Relaxed structures: LuCo2Ge2

In LuCo2Ge2, one Lu atom in 5 was replaced by Er or Ta. All runs used one cell of 25 atoms, in which the atoms and the lattice relaxed.

LuCo2Ge2 (I4/mmm), relaxed in r2SCAN+SOC:
{"group": "I4/mmm", "cell": {"a": 3.876, "c": 9.986}, "sites": [["Co", "4d", 0, 0.5, 0.25], ["Ge", "4e", 0, 0, 0.3741], ["Lu", "2a", 0, 0, 0]]}

LuCo2Ge2 (I4/mmm), relaxed in HSE06:
{"group": "I4/mmm", "cell": {"a": 3.895, "c": 9.898}, "sites": [["Co", "4d", 0, 0.5, 0.25], ["Ge", "4e", 0, 0, 0.372], ["Lu", "2a", 0, 0, 0]]}

LuCo2Ge2 (I4/mmm), relaxed in HSEsol:
{"group": "I4/mmm", "cell": {"a": 3.855, "c": 9.823}, "sites": [["Co", "4d", 0, 0.5, 0.25], ["Ge", "4e", 0, 0, 0.3722], ["Lu", "2a", 0, 0, 0]]}

Ta substituting for Lu in LuCo2Ge2 (I4/mmm), 1 in 5, relaxed in r2SCAN:
{"group": "I4/m", "cell": {"a": 8.577, "c": 9.976}, "sites": [["Co", "4d", 0, 0.5, 0.25], ["Co", "16i", 0.0993, 0.8015, 0.2519], ["Ge", "4e", 0, 0, 0.377], ["Ge", "16i", 0.0987, 0.2959, 0.1241], ["Lu", "8h", 0.0986, 0.3024, 0.5], ["Ta", "2a", 0, 0, 0]]}

Ta substituting for Lu in LuCo2Ge2 (I4/mmm), 1 in 5, relaxed in PBEsol:
{"group": "I4/m", "cell": {"a": 8.537, "c": 9.941}, "sites": [["Co", "4d", 0, 0.5, 0.25], ["Co", "16i", 0.0995, 0.8013, 0.2517], ["Ge", "4e", 0, 0, 0.3772], ["Ge", "16i", 0.0987, 0.296, 0.1236], ["Lu", "8h", 0.0985, 0.302, 0.5], ["Ta", "2a", 0, 0, 0]]}

Ta substituting for Lu in LuCo2Ge2 (I4/mmm), 1 in 5, relaxed in r2SCAN+SOC:
{"group": "I4/m", "cell": {"a": 8.576, "c": 9.971}, "sites": [["Co", "4d", 0, 0.5, 0.25], ["Co", "16i", 0.0993, 0.8015, 0.2518], ["Ge", "4e", 0, 0, 0.3771], ["Ge", "16i", 0.0987, 0.296, 0.1241], ["Lu", "8h", 0.0988, 0.3023, 0.5], ["Ta", "2a", 0, 0, 0]]}

Ta substituting for Lu in LuCo2Ge2 (I4/mmm), 1 in 5, relaxed in HSE06:
{"group": "I4/m", "cell": {"a": 8.599, "c": 9.902}, "sites": [["Co", "4d", 0, 0.5, 0.25], ["Co", "16i", 0.0997, 0.8013, 0.2533], ["Ge", "4e", 0, 0, 0.3754], ["Ge", "16i", 0.0978, 0.2948, 0.126], ["Lu", "8h", 0.0986, 0.3026, 0.5], ["Ta", "2a", 0, 0, 0]]}

Ta substituting for Lu in LuCo2Ge2 (I4/mmm), 1 in 5, relaxed in HSEsol:
{"group": "I4/m", "cell": {"a": 8.516, "c": 9.822}, "sites": [["Co", "4d", 0, 0.5, 0.25], ["Co", "16i", 0.0997, 0.8013, 0.2531], ["Ge", "4e", 0, 0, 0.3755], ["Ge", "16i", 0.0979, 0.2951, 0.1258], ["Lu", "8h", 0.0986, 0.3025, 0.5], ["Ta", "2a", 0, 0, 0]]}
